Relaxed structures: MgB2TiO6

In MgB2TiO6, every Ti atom was replaced by Zr or Sn. Each began in the structure of MgB2TiO6, and the atoms and the lattice relaxed within its symmetry.

MgB2SnO6 (R-3), held on the lattice of MgB2TiO6, relaxed in PBEsol (VASP):
{"group": "R-3", "cell": {"a": 4.657, "c": 14.515}, "sites": [["B", "6c", 0, 0, 0.2493], ["Mg", "3a", 0, 0, 0], ["O", "18f", 0.0026, 0.7065, 0.7504], ["Sn", "3b", 0, 0, 0.5]]}
